Relaxed structures: NiCu

In NiCu, a fraction x of the Ni atoms was replaced by Co. Every composition used one cell of 8 atoms with 4 of these sites, and the atoms and the lattice relaxed.

NiCu (Pmma), relaxed in r2SCAN (VASP):
{"group": "Pmma", "cell": {"a": 4.088, "b": 2.471, "c": 4.326}, "sites": [["Cu", "2e", 0.25, 0, 0.1619], ["Ni", "2f", 0.25, 0.5, 0.6579]]}

CoNi3Cu4 (Fmm2), spin-polarized, relaxed in PBEsol (VASP):
{"group": "Fmm2", "cell": {"a": 4.92, "b": 8.152, "c": 8.681}, "sites": [["Co", "4a", 0, 0, 0.4501], ["Cu", "8b", 0.25, 0.25, 0.0458], ["Cu", "8d", 0.2485, 0, 0.7043], ["Ni", "4a", 0, 0, 0.9528], ["Ni", "8c", 0, 0.2471, 0.2984]]}

CoNiCu2 (C2/m), spin-polarized, relaxed in PBEsol (VASP):
{"group": "C2/m", "cell": {"a": 8.132, "b": 4.909, "c": 5.953, "beta": 132.69}, "sites": [["Co", "4i", 0.0498, 0.5, 0.359], ["Cu", "8j", 0.2009, 0.2519, 0.1527], ["Ni", "4i", 0.0524, 0, 0.3503]]}

Co3NiCu4 (Fmm2), spin-polarized, relaxed in PBEsol (VASP):
{"group": "Fmm2", "cell": {"a": 4.886, "b": 8.126, "c": 8.795}, "sites": [["Co", "4a", 0, 0, 0.5566], ["Co", "8c", 0, 0.2474, 0.6962], ["Cu", "8b", 0.25, 0.25, 0.4506], ["Cu", "8d", 0.2482, 0, 0.2995], ["Ni", "4a", 0, 0, 0.0508]]}

CoCu (Pmma), spin-polarized, relaxed in r2SCAN (VASP):
{"group": "Pmma", "cell": {"a": 4.115, "b": 2.436, "c": 4.489}, "sites": [["Co", "2f", 0.25, 0.5, 0.6362], ["Cu", "2e", 0.25, 0, 0.1446]]}
